Relaxed structures from a DFT study of Sn on S's site in HfS2 (P-3m1)

They can include metastable forms and reference structures, such as a clean host or a free molecule. Learned potentials proposed many of the starting structures, and made any amorphous part.

A periodic cell (Hf36S71Sn, charge +3, atomic moments summing to 0.6 μB), relaxed in r2SCAN+rVV10:
108
Lattice="10.8913 -6.2881 -5.8801 0 12.5762 -5.8801 10.8913 6.2881 5.8801" pbc="T T T"
Sn 10.891 8.35 -9.078
S 10.919 -2.117 -7.329
S 9.087 1.047 -7.266
S 12.747 1.045 -7.266
S 7.289 4.201 -7.276
S 14.539 4.199 -7.282
S 5.473 7.346 -7.275
S 16.359 7.349 -7.283
S 9.153 7.374 -7.254
S 12.669 7.376 -7.265
S 3.644 10.477 -7.266
S 18.191 10.478 -7.272
S 10.913 4.232 -7.238
S 10.912 10.432 -7.243
S 7.316 10.47 -7.236
S 14.515 10.473 -7.247
Hf 10.917 0.007 -5.869
Hf 5.451 3.145 -5.858
Hf 3.638 6.287 -5.855
Hf 3.661 12.579 -5.871
Hf 18.172 12.58 -5.875
Hf 7.256 0.055 -5.798
Hf 14.576 0.058 -5.793
Hf 9.103 3.141 -5.841
Hf 12.726 3.143 -5.846
Hf 7.225 6.262 -5.834
Hf 14.602 6.267 -5.847
Hf 1.865 9.4 -5.796
Hf 5.466 9.445 -5.838
Hf 16.362 9.449 -5.847
Hf 19.967 9.4 -5.802
Hf 7.277 12.583 -5.84
Hf 14.555 12.581 -5.845
Hf 10.915 6.258 -5.695
Hf 9.072 9.466 -5.691
Hf 12.757 9.467 -5.706
S 9.122 -1.162 -4.477
S 12.71 -1.159 -4.473
S 1.76 11.614 -4.467
S 20.072 11.617 -4.47
S 7.282 2.105 -4.392
S 10.915 2.07 -4.413
S 14.549 2.111 -4.393
S 5.467 5.243 -4.408
S 9.063 5.24 -4.385
S 12.772 5.241 -4.391
S 16.359 5.248 -4.417
S 3.658 8.387 -4.39
S 7.262 8.358 -4.384
S 14.568 8.36 -4.395
S 18.169 8.389 -4.397
S 5.446 11.548 -4.41
S 16.386 11.548 -4.415
S 9.111 11.573 -4.378
S 12.725 11.571 -4.382
S 10.918 8.389 -4.33
S 1.833 1.063 -1.462
S 20.002 1.06 -1.467
S 3.766 4.255 -1.485
S 18.066 4.256 -1.493
S 10.918 16.663 -1.476
S 9.099 1.047 -1.395
S 5.475 1.07 -1.387
S 12.733 1.05 -1.397
S 16.357 1.07 -1.392
S 7.276 4.2 -1.386
S 10.916 4.2 -1.409
S 14.554 4.201 -1.391
S 5.464 7.328 -1.388
S 9.092 7.338 -1.394
S 12.74 7.339 -1.396
S 16.366 7.329 -1.389
S 7.288 10.488 -1.409
S 10.916 10.502 -1.393
S 14.544 10.488 -1.406
S 9.111 13.644 -1.386
S 12.723 13.644 -1.383
Hf 2.013 3.242 -0.24
Hf 19.822 3.242 -0.25
Hf 10.919 0.064 0.041
Hf 9.11 3.165 0.026
Hf 12.724 3.166 0.026
Hf 10.917 6.302 0.031
Hf 5.488 9.436 0.017
Hf 9.108 9.437 0.031
Hf 12.723 9.435 0.031
Hf 7.301 12.577 0.021
Hf 5.529 3.149 0.082
Hf 16.302 3.148 0.073
Hf 7.3 6.301 0.061
Hf 14.531 6.3 0.06
Hf 10.916 12.571 0.063
S 3.549 2.136 1.411
S 18.285 2.136 1.406
S 7.293 2.101 1.491
S 10.918 2.104 1.472
S 14.541 2.099 1.486
S 5.47 5.244 1.496
S 9.11 5.241 1.474
S 12.723 5.24 1.475
S 16.363 5.242 1.491
S 7.282 8.403 1.472
S 10.915 8.39 1.465
S 14.547 8.399 1.474
S 9.089 11.533 1.475
S 12.739 11.531 1.477
S 10.915 14.687 1.496
Hf 10.918 6.128 5.643

A periodic cell (Hf36S71Sn, charge -2), relaxed in r2SCAN+rVV10:
108
Lattice="10.8913 -6.2881 -5.8801 0 12.5762 -5.8801 10.8913 6.2881 5.8801" pbc="T T T"
S 10.893 -2.059 -7.315
S 9.085 1.059 -7.324
S 12.701 1.059 -7.323
S 7.27 4.193 -7.32
S 10.893 4.213 -7.293
S 14.517 4.193 -7.32
S 5.453 7.34 -7.321
S 16.334 7.338 -7.321
S 9.115 7.357 -7.281
S 12.672 7.356 -7.281
S 10.894 10.441 -7.277
S 3.647 10.478 -7.326
S 7.284 10.467 -7.292
S 14.503 10.468 -7.291
S 18.139 10.477 -7.325
Hf 10.894 -6.254 -5.877
Hf 9.109 -3.163 -5.873
Hf 12.677 -3.163 -5.876
Hf 10.892 -0.022 -5.865
Hf 9.079 3.128 -5.877
Hf 12.709 3.128 -5.876
Hf 7.263 6.286 -5.899
Hf 14.524 6.286 -5.898
Hf 5.436 9.438 -5.877
Hf 16.35 9.436 -5.877
Hf 10.893 6.277 -5.809
Hf 9.071 9.436 -5.808
Hf 12.716 9.435 -5.808
S 7.259 2.094 -4.457
S 14.528 2.095 -4.457
S 5.452 5.241 -4.462
S 16.336 5.241 -4.461
S 3.63 8.379 -4.459
S 18.157 8.378 -4.458
S 9.068 -1.011 -4.439
S 12.719 -1.011 -4.441
S 10.894 2.108 -4.441
S 9.056 5.229 -4.433
S 12.73 5.23 -4.433
S 7.243 8.37 -4.433
S 10.893 8.382 -4.388
S 14.543 8.369 -4.432
S 1.845 11.499 -4.443
S 5.457 11.522 -4.444
S 9.081 11.55 -4.429
S 12.706 11.549 -4.429
S 16.329 11.52 -4.444
S 19.942 11.499 -4.444
Sn 10.894 -4.197 -3.937
S 3.635 4.191 -1.461
S 18.154 4.189 -1.461
S 10.893 16.767 -1.462
S 1.848 1.029 -1.439
S 5.457 1.034 -1.443
S 9.079 1.04 -1.437
S 12.708 1.041 -1.437
S 16.329 1.036 -1.443
S 19.938 1.03 -1.438
S 7.272 4.191 -1.442
S 10.894 4.193 -1.433
S 14.515 4.19 -1.442
S 5.451 7.342 -1.443
S 9.081 7.338 -1.434
S 12.706 7.337 -1.434
S 16.336 7.341 -1.442
S 7.264 10.477 -1.434
S 10.893 10.476 -1.433
S 14.522 10.477 -1.434
S 9.074 13.615 -1.444
S 12.712 13.615 -1.443
Hf 3.614 0.008 0.009
Hf 7.252 0.006 0.004
Hf 10.893 0.001 -0.009
Hf 14.534 0.007 0.004
Hf 18.171 0.008 0.008
Hf 5.401 3.14 -0.022
Hf 9.063 3.141 -0.004
Hf 12.723 3.142 -0.004
Hf 16.384 3.14 -0.022
Hf 3.607 6.25 -0.024
Hf 18.182 6.249 -0.025
Hf 7.248 6.279 -0.018
Hf 10.893 6.281 -0.002
Hf 14.539 6.277 -0.017
Hf 5.439 9.419 -0.006
Hf 9.072 9.434 -0.001
Hf 12.714 9.434 -0.002
Hf 16.348 9.419 -0.006
Hf 7.269 12.587 -0.007
Hf 10.893 12.591 -0.017
Hf 14.519 12.587 -0.008
Hf 9.097 15.758 -0.025
Hf 12.689 15.759 -0.025
S 3.668 2.083 1.439
S 7.265 2.097 1.424
S 10.894 2.092 1.423
S 14.523 2.098 1.425
S 18.118 2.084 1.439
S 5.444 5.238 1.419
S 9.073 5.241 1.426
S 12.713 5.241 1.426
S 16.343 5.238 1.419
S 7.259 8.379 1.425
S 10.893 8.384 1.43
S 14.526 8.379 1.425
S 9.081 11.531 1.426
S 12.706 11.532 1.424
S 10.894 14.675 1.418

A periodic cell (Hf36S71Sn, charge -1, atomic moments summing to 0.6 μB), relaxed in r2SCAN+rVV10:
108
Lattice="10.8913 -6.2881 -5.8801 0 12.5762 -5.8801 10.8913 6.2881 5.8801" pbc="T T T"
Sn 10.878 8.311 -9.761
S 10.898 -2.05 -7.345
S 9.084 1.063 -7.324
S 12.7 1.061 -7.318
S 7.267 4.193 -7.318
S 10.891 4.218 -7.287
S 14.516 4.192 -7.316
S 5.455 7.333 -7.317
S 16.332 7.334 -7.316
S 9.116 7.353 -7.273
S 12.672 7.353 -7.27
S 10.893 10.443 -7.266
S 3.643 10.469 -7.329
S 7.285 10.464 -7.287
S 14.501 10.465 -7.288
S 18.145 10.467 -7.328
Hf 12.657 -3.155 -5.893
Hf 10.889 -0.003 -5.868
Hf 5.456 3.13 -5.882
Hf 9.075 3.137 -5.874
Hf 12.707 3.136 -5.873
Hf 7.26 6.281 -5.887
Hf 14.525 6.282 -5.887
Hf 5.439 9.43 -5.877
Hf 16.345 9.431 -5.877
Hf 3.614 12.564 -5.881
Hf 7.249 12.575 -5.872
Hf 10.893 12.572 -5.878
Hf 14.536 12.574 -5.873
Hf 10.894 6.278 -5.794
Hf 9.073 9.435 -5.798
Hf 12.715 9.435 -5.797
S 9.074 -1.03 -4.452
S 7.26 2.091 -4.451
S 14.522 2.089 -4.451
S 5.451 5.236 -4.452
S 16.336 5.235 -4.452
S 3.628 8.373 -4.454
S 18.159 8.377 -4.454
S 1.821 11.503 -4.467
S 19.973 11.517 -4.47
S 12.699 -1.033 -4.444
S 10.89 2.105 -4.439
S 9.054 5.227 -4.422
S 12.732 5.227 -4.421
S 7.24 8.368 -4.428
S 10.894 8.383 -4.377
S 14.548 8.369 -4.426
S 5.443 11.519 -4.443
S 9.075 11.549 -4.42
S 16.348 11.524 -4.448
S 12.712 11.55 -4.42
S 1.843 1.033 -1.455
S 19.948 1.032 -1.462
S 3.615 4.184 -1.453
S 18.155 4.195 -1.465
S 10.894 16.72 -1.486
S 5.449 1.038 -1.431
S 9.075 1.037 -1.426
S 12.71 1.038 -1.427
S 16.335 1.041 -1.434
S 7.25 4.18 -1.429
S 10.892 4.184 -1.428
S 14.53 4.183 -1.43
S 5.442 7.33 -1.434
S 9.072 7.325 -1.429
S 12.709 7.327 -1.429
S 16.336 7.336 -1.437
S 7.26 10.47 -1.433
S 10.893 10.466 -1.432
S 14.525 10.47 -1.434
S 9.073 13.606 -1.44
S 12.714 13.603 -1.441
Hf 18.174 -0.009 -0.014
Hf 5.402 3.136 -0.003
Hf 9.063 3.138 0.002
Hf 12.715 3.139 0.003
Hf 16.371 3.141 -0.005
Hf 20.006 3.15 -0.05
Hf 3.599 6.253 -0.014
Hf 7.243 6.275 -0.004
Hf 10.891 6.28 0.002
Hf 14.538 6.281 -0.004
Hf 18.18 6.263 -0.02
Hf 5.436 9.416 -0.001
Hf 9.07 9.425 0
Hf 12.716 9.427 0
Hf 7.262 12.572 -0.004
Hf 10.895 12.571 -0.01
Hf 14.522 12.573 -0.005
Hf 9.088 15.724 -0.017
Hf 12.7 15.726 -0.02
S 3.608 2.084 1.432
S 7.25 2.096 1.432
S 10.892 2.092 1.433
S 14.537 2.097 1.431
S 18.187 2.092 1.419
S 5.432 5.232 1.431
S 9.071 5.235 1.431
S 12.712 5.236 1.431
S 16.351 5.235 1.428
S 7.256 8.374 1.431
S 10.893 8.379 1.431
S 14.528 8.377 1.434
S 9.078 11.522 1.428
S 12.708 11.522 1.43
S 10.893 14.665 1.421
Hf 10.899 6.257 5.782

A periodic cell (Hf18S35Sn, atomic moments summing to 1.3 μB), relaxed in r2SCAN+rVV10:
54
Lattice="10.8913 0 0 5.4457 9.4321 0 0 0 11.7602" pbc="T T T"
Hf 3.644 0.006 0.047
Hf 7.263 0.009 0.005
Hf 5.449 3.159 0.05
Hf 7.269 6.289 0.049
Hf 10.887 6.301 0.021
Hf 14.523 6.294 0.051
S 7.314 2.124 1.421
S 9.091 5.233 1.448
S 3.638 2.119 1.455
S 5.449 5.247 1.484
S 12.701 5.243 1.461
S 7.294 8.376 1.472
S 10.906 8.391 1.461
S 14.523 8.401 1.461
Sn 10.892 2.113 2.064
S 5.452 1.053 4.446
S 9.086 7.328 4.442
S 12.726 7.322 4.445
S 1.781 1.054 4.499
S 9.147 1.063 4.502
S 10.906 4.146 4.476
S 3.623 4.182 4.481
S 7.294 4.185 4.484
S 5.461 7.352 4.489
Hf 12.722 9.428 5.847
Hf 5.456 3.156 5.895
Hf 3.651 6.284 5.909
Hf 7.277 6.293 5.899
Hf 10.904 6.293 5.877
Hf 9.083 9.427 5.862
Hf 1.832 3.141 5.967
Hf 9.084 3.15 5.974
Hf 5.468 9.416 5.994
S 3.664 2.073 7.335
S 7.252 2.072 7.328
S 5.467 5.241 7.336
S 9.1 5.259 7.347
S 12.709 5.255 7.339
S 10.907 8.377 7.302
S 14.5 8.369 7.345
S 10.906 2.097 7.393
S 7.304 8.364 7.36
S 9.096 1.042 10.348
S 3.655 4.223 10.342
S 7.226 4.239 10.31
S 10.92 4.243 10.293
S 5.446 7.34 10.346
S 1.815 1.057 10.375
S 5.448 1.072 10.359
S 12.722 7.343 10.354
S 9.074 7.35 10.36
Hf 9.055 3.193 11.624
Hf 12.721 3.178 11.718
Hf 5.468 9.371 11.758

A periodic cell (Hf36S71Sn, atomic moments summing to 1.2 μB), relaxed in r2SCAN+rVV10:
108
Lattice="10.8913 -6.2881 -5.8801 0 12.5762 -5.8801 10.8913 6.2881 5.8801" pbc="T T T"
Sn 10.874 8.346 -9.757
S 10.898 -2.062 -7.382
S 9.075 1.07 -7.324
S 12.71 1.066 -7.319
S 7.266 4.194 -7.314
S 10.893 4.221 -7.289
S 14.517 4.194 -7.311
S 5.454 7.34 -7.318
S 9.11 7.349 -7.279
S 12.677 7.347 -7.278
S 16.33 7.341 -7.316
S 10.892 10.44 -7.292
S 3.633 10.476 -7.316
S 7.282 10.468 -7.298
S 14.503 10.468 -7.299
S 18.153 10.474 -7.318
Hf 7.266 0.012 -5.887
Hf 10.887 0.014 -5.89
Hf 14.514 0.009 -5.88
Hf 5.447 3.142 -5.878
Hf 9.078 3.149 -5.875
Hf 12.704 3.145 -5.874
Hf 16.334 3.142 -5.876
Hf 7.253 6.28 -5.884
Hf 14.53 6.282 -5.883
Hf 1.82 9.42 -5.87
Hf 5.443 9.433 -5.881
Hf 16.341 9.436 -5.881
Hf 19.966 9.417 -5.869
Hf 3.631 12.567 -5.872
Hf 10.894 6.28 -5.799
Hf 9.068 9.432 -5.811
Hf 12.717 9.431 -5.813
S 9.083 -1.055 -4.485
S 12.691 -1.054 -4.472
S 7.266 2.1 -4.445
S 10.89 2.092 -4.445
S 14.517 2.098 -4.442
S 5.452 5.243 -4.446
S 9.058 5.235 -4.424
S 12.726 5.233 -4.423
S 16.332 5.243 -4.445
S 3.643 8.376 -4.444
S 7.246 8.371 -4.433
S 10.893 8.388 -4.39
S 14.54 8.374 -4.432
S 18.142 8.379 -4.443
S 1.839 11.507 -4.441
S 5.448 11.53 -4.446
S 9.082 11.546 -4.438
S 12.704 11.546 -4.439
S 16.342 11.535 -4.45
S 19.946 11.515 -4.447
S 3.662 4.222 -1.463
S 18.106 4.234 -1.479
S 1.789 1.041 -1.417
S 5.444 1.047 -1.43
S 9.075 1.042 -1.44
S 12.71 1.043 -1.441
S 16.337 1.05 -1.436
S 19.997 1.035 -1.433
S 7.26 4.188 -1.432
S 10.892 4.189 -1.436
S 14.521 4.191 -1.435
S 5.449 7.343 -1.429
S 9.074 7.332 -1.431
S 12.707 7.333 -1.432
S 16.328 7.349 -1.433
S 7.256 10.478 -1.434
S 10.891 10.478 -1.434
S 14.525 10.477 -1.436
S 9.073 13.615 -1.433
S 12.711 13.614 -1.433
S 10.893 16.726 -1.444
Hf 19.932 3.191 -0.16
Hf 1.843 3.187 -0.117
Hf 7.258 -0.002 -0.006
Hf 10.893 0.009 -0.014
Hf 14.528 -0.004 -0.007
Hf 18.154 -0.004 -0.006
Hf 5.443 3.142 0.009
Hf 9.072 3.142 -0.006
Hf 12.71 3.143 -0.006
Hf 16.334 3.146 0.005
Hf 7.257 6.287 0.001
Hf 10.892 6.286 -0.002
Hf 14.524 6.29 -0.001
Hf 9.072 9.433 -0.005
Hf 12.71 9.434 -0.005
Hf 7.26 12.577 -0.006
Hf 10.893 12.573 -0.001
Hf 14.523 12.576 -0.007
Hf 10.896 18.771 -0.031
S 3.6 2.11 1.409
S 7.26 2.093 1.43
S 10.893 2.09 1.424
S 14.527 2.093 1.428
S 18.193 2.116 1.392
S 5.439 5.24 1.433
S 9.076 5.232 1.43
S 12.707 5.232 1.43
S 16.344 5.241 1.429
S 7.259 8.382 1.435
S 10.891 8.382 1.425
S 14.522 8.382 1.435
S 9.071 11.527 1.428
S 12.712 11.527 1.429
S 10.892 14.662 1.441

A periodic cell (Hf18S35Sn, atomic moments summing to 1.2 μB), relaxed in r2SCAN+rVV10:
54
Lattice="10.8913 0 0 5.4457 9.4321 0 0 0 11.7602" pbc="T T T"
Hf 10.857 6.305 0.049
Hf 14.508 6.31 0.049
Hf 9.052 9.418 0.028
Hf 5.452 3.144 0.055
Hf 7.248 6.291 0.052
S 7.247 8.399 1.448
S 14.512 8.403 1.437
S 3.582 2.099 1.459
S 7.225 2.087 1.468
S 5.424 5.247 1.48
S 12.682 5.236 1.462
S 9.066 5.29 1.478
S 10.884 8.404 1.456
Sn 10.752 2.025 2.017
S 5.461 1.087 4.447
S 12.737 7.362 4.442
S 1.814 1.095 4.498
S 9.154 1.113 4.473
S 3.641 4.214 4.485
S 7.297 4.213 4.489
S 10.911 4.195 4.509
S 5.465 7.38 4.484
S 9.095 7.367 4.463
Hf 7.272 0.026 5.846
Hf 3.66 0.033 5.888
Hf 5.468 3.178 5.901
Hf 3.657 6.316 5.902
Hf 7.282 6.318 5.894
Hf 10.923 6.326 5.878
Hf 0.025 0.018 5.969
Hf 1.847 3.183 5.97
Hf 9.093 3.188 5.982
S 3.67 2.114 7.347
S 7.267 2.096 7.329
S 5.465 5.268 7.333
S 9.104 5.3 7.347
S 12.726 5.294 7.346
S 7.305 8.408 7.343
S 10.926 8.422 7.311
S 14.513 8.416 7.326
S 10.914 2.123 7.383
S 1.814 1.067 10.339
S 3.623 4.202 10.335
S 7.202 4.207 10.346
S 5.427 7.263 10.318
S 9.061 7.342 10.342
S 5.426 1.062 10.352
S 9.065 1.085 10.36
S 10.867 4.19 10.381
S 12.685 7.341 10.355
Hf 5.447 9.362 11.635
Hf 1.872 3.194 11.729
Hf 7.239 0.004 11.752
Hf 9.008 3.212 11.751

A periodic cell (Hf36S71Sn, atomic moments summing to 1.2 μB), relaxed in r2SCAN+rVV10:
108
Lattice="10.8913 -6.2881 -5.8801 0 12.5762 -5.8801 10.8913 6.2881 5.8801" pbc="T T T"
Sn 10.849 8.303 -9.772
S 10.884 -2.098 -7.307
S 9.074 1.057 -7.314
S 12.697 1.054 -7.309
S 7.261 4.195 -7.324
S 10.89 4.219 -7.299
S 14.514 4.194 -7.316
S 5.444 7.34 -7.322
S 16.331 7.339 -7.315
S 9.109 7.361 -7.297
S 12.677 7.356 -7.292
S 3.632 10.471 -7.323
S 7.28 10.472 -7.295
S 10.889 10.459 -7.281
S 14.497 10.472 -7.296
S 18.145 10.471 -7.322
Hf 7.259 0.008 -5.872
Hf 10.881 0.018 -5.855
Hf 14.506 0.008 -5.863
Hf 9.07 3.148 -5.885
Hf 12.702 3.144 -5.883
Hf 16.33 3.138 -5.879
Hf 7.242 6.282 -5.894
Hf 14.531 6.282 -5.885
Hf 5.442 9.43 -5.882
Hf 16.336 9.434 -5.881
Hf 3.62 12.555 -5.879
Hf 7.247 12.574 -5.878
Hf 14.526 12.575 -5.879
Hf 18.153 12.562 -5.888
Hf 10.891 6.282 -5.817
Hf 9.072 9.444 -5.812
Hf 12.708 9.442 -5.815
S 5.451 5.244 -4.452
S 1.808 11.513 -4.472
S 19.967 11.519 -4.474
S 9.064 -1.024 -4.449
S 12.697 -1.037 -4.445
S 7.259 2.111 -4.446
S 10.884 2.109 -4.439
S 14.511 2.108 -4.439
S 9.054 5.244 -4.441
S 12.72 5.239 -4.435
S 16.325 5.24 -4.445
S 3.636 8.377 -4.449
S 7.249 8.369 -4.44
S 10.889 8.384 -4.395
S 14.528 8.373 -4.436
S 18.14 8.38 -4.447
S 5.436 11.522 -4.445
S 9.07 11.547 -4.426
S 12.704 11.546 -4.428
S 16.341 11.528 -4.447
S 10.888 16.688 -1.477
S 5.441 1.049 -1.425
S 9.07 1.044 -1.425
S 12.703 1.044 -1.426
S 1.807 1.058 -1.438
S 16.331 1.053 -1.428
S 19.968 1.062 -1.44
S 3.648 4.207 -1.435
S 7.249 4.188 -1.422
S 10.882 4.19 -1.427
S 14.516 4.19 -1.425
S 18.117 4.216 -1.445
S 5.44 7.337 -1.424
S 9.066 7.331 -1.426
S 12.698 7.334 -1.43
S 16.324 7.343 -1.431
S 7.254 10.473 -1.43
S 10.884 10.472 -1.429
S 14.515 10.476 -1.436
S 9.066 13.603 -1.431
S 12.706 13.601 -1.434
Hf 1.848 3.184 -0.054
Hf 19.92 3.192 -0.065
Hf 10.887 0.009 0.005
Hf 5.443 3.137 0.023
Hf 9.067 3.145 0.005
Hf 12.705 3.147 0.003
Hf 16.331 3.147 0.017
Hf 7.249 6.287 0.009
Hf 10.885 6.289 0.004
Hf 14.517 6.293 0.003
Hf 9.068 9.429 0.004
Hf 12.706 9.431 -0.001
Hf 16.334 9.428 -0.005
Hf 7.26 12.572 0
Hf 10.887 12.566 0.002
Hf 14.515 12.572 -0.005
Hf 9.072 15.703 0.004
Hf 12.706 15.703 0.001
S 3.598 2.09 1.428
S 7.256 2.089 1.444
S 10.885 2.095 1.437
S 14.517 2.093 1.438
S 18.166 2.092 1.423
S 5.436 5.238 1.444
S 9.07 5.237 1.438
S 12.7 5.238 1.436
S 16.33 5.244 1.439
S 7.251 8.383 1.441
S 10.887 8.383 1.434
S 14.521 8.387 1.436
S 9.068 11.522 1.439
S 12.707 11.523 1.437
S 10.888 14.663 1.435
Hf 10.889 6.194 5.738

A periodic cell (Hf18S35Sn, atomic moments summing to 1.2 μB), relaxed in r2SCAN+rVV10:
54
Lattice="10.8913 0 0 5.4457 9.4321 0 0 0 11.7602" pbc="T T T"
Hf 5.417 3.104 0.019
Hf 3.615 6.258 0.011
Hf 7.253 6.263 0.011
Hf 10.882 6.264 0.019
S 3.614 2.045 1.43
S 7.268 2.05 1.427
S 5.434 5.213 1.441
S 9.073 5.239 1.442
S 12.703 5.212 1.429
S 7.232 8.372 1.4
S 10.894 8.363 1.421
S 14.556 8.385 1.383
Sn 10.897 2.028 2.016
S 1.726 1.106 4.447
S 5.411 1.088 4.404
S 5.403 7.39 4.449
S 9.036 7.37 4.421
S 12.677 7.375 4.417
S 9.069 1.104 4.468
S 3.581 4.22 4.452
S 7.241 4.214 4.452
S 10.848 4.203 4.484
Hf 3.611 0.041 5.829
Hf 7.217 0.035 5.833
Hf 10.848 0.027 5.943
Hf 5.41 3.177 5.863
Hf 9.03 3.183 5.948
Hf 12.675 3.188 5.939
Hf 7.218 6.323 5.857
Hf 10.866 6.33 5.852
Hf 14.488 6.326 5.866
S 3.611 2.112 7.302
S 7.199 2.109 7.31
S 5.404 5.266 7.293
S 9.04 5.305 7.312
S 12.672 5.296 7.316
S 7.253 8.42 7.294
S 10.845 8.43 7.281
S 14.453 8.413 7.308
S 10.858 2.129 7.356
S 1.848 1.025 10.273
S 5.441 1.024 10.32
S 9.056 1.048 10.304
S 3.65 4.162 10.314
S 7.235 4.158 10.314
S 10.879 4.15 10.348
S 5.449 7.225 10.269
S 9.077 7.293 10.316
S 12.697 7.295 10.316
Hf 5.451 9.347 11.552
Hf 1.826 3.126 11.708
Hf 9.004 3.169 11.727
Hf 9.069 9.378 11.74
Hf 12.707 9.39 11.723

A periodic cell (Hf36S71Sn, atomic moments summing to 1.2 μB), relaxed in r2SCAN+rVV10:
108
Lattice="10.8913 -6.2881 -5.8801 0 12.5762 -5.8801 10.8913 6.2881 5.8801" pbc="T T T"
Sn 10.9 8.303 -9.758
S 10.893 -2.121 -7.289
S 9.082 1.039 -7.308
S 12.703 1.039 -7.311
S 7.267 4.184 -7.317
S 10.893 4.206 -7.296
S 14.518 4.183 -7.321
S 5.449 7.326 -7.314
S 9.107 7.348 -7.287
S 12.673 7.349 -7.289
S 16.336 7.327 -7.318
S 10.89 10.447 -7.268
S 3.639 10.456 -7.322
S 7.284 10.46 -7.288
S 14.499 10.459 -7.289
S 18.148 10.457 -7.324
Hf 7.27 -0.009 -5.865
Hf 14.515 -0.011 -5.868
Hf 9.077 3.132 -5.882
Hf 12.709 3.131 -5.884
Hf 7.249 6.271 -5.885
Hf 14.535 6.271 -5.89
Hf 5.447 9.419 -5.876
Hf 16.339 9.421 -5.879
Hf 3.624 12.546 -5.889
Hf 18.161 12.546 -5.89
Hf 7.255 12.562 -5.87
Hf 10.893 12.571 -5.867
Hf 14.533 12.562 -5.872
Hf 10.894 0.003 -5.849
Hf 10.891 6.269 -5.811
Hf 9.073 9.433 -5.802
Hf 12.708 9.433 -5.804
S 16.331 5.229 -4.452
S 1.795 11.518 -4.487
S 19.99 11.519 -4.489
S 9.075 -1.046 -4.442
S 12.712 -1.042 -4.442
S 7.265 2.095 -4.442
S 10.893 2.097 -4.437
S 14.521 2.093 -4.444
S 5.453 5.228 -4.446
S 9.058 5.226 -4.433
S 12.727 5.226 -4.437
S 3.635 8.369 -4.447
S 7.25 8.357 -4.43
S 10.892 8.37 -4.387
S 14.535 8.357 -4.434
S 18.15 8.37 -4.45
S 5.436 11.513 -4.444
S 9.074 11.536 -4.416
S 12.712 11.536 -4.418
S 16.35 11.512 -4.444
S 1.83 1.052 -1.458
S 19.955 1.052 -1.46
S 10.894 16.67 -1.492
S 5.451 1.036 -1.425
S 9.077 1.03 -1.419
S 12.708 1.028 -1.42
S 16.334 1.038 -1.426
S 3.654 4.188 -1.439
S 7.258 4.175 -1.423
S 10.893 4.174 -1.426
S 14.527 4.175 -1.423
S 18.13 4.19 -1.436
S 5.447 7.324 -1.43
S 9.076 7.32 -1.428
S 12.71 7.32 -1.428
S 16.338 7.325 -1.427
S 7.262 10.464 -1.434
S 10.893 10.462 -1.429
S 14.523 10.464 -1.432
S 9.074 13.592 -1.433
S 12.713 13.591 -1.431
Hf 5.447 3.128 0.019
Hf 9.073 3.132 0.007
Hf 12.71 3.131 0.006
Hf 16.335 3.128 0.021
Hf 1.857 3.167 -0.044
Hf 19.928 3.166 -0.043
Hf 7.257 6.276 0.004
Hf 10.893 6.275 0.002
Hf 14.528 6.276 0.006
Hf 5.443 9.412 -0.005
Hf 9.073 9.418 0
Hf 12.712 9.417 0.002
Hf 16.341 9.415 -0.002
Hf 7.265 12.56 -0.002
Hf 10.892 12.556 0.003
Hf 14.52 12.559 0.001
Hf 9.077 15.694 -0.002
Hf 12.71 15.695 -0.002
S 3.613 2.069 1.43
S 7.262 2.08 1.445
S 10.892 2.085 1.442
S 14.523 2.079 1.446
S 18.175 2.07 1.429
S 5.447 5.227 1.442
S 9.077 5.227 1.436
S 12.708 5.224 1.436
S 16.339 5.227 1.444
S 7.257 8.373 1.435
S 10.892 8.37 1.432
S 14.528 8.372 1.437
S 9.073 11.511 1.438
S 12.709 11.511 1.439
S 10.893 14.655 1.432
Hf 10.892 6.197 5.689
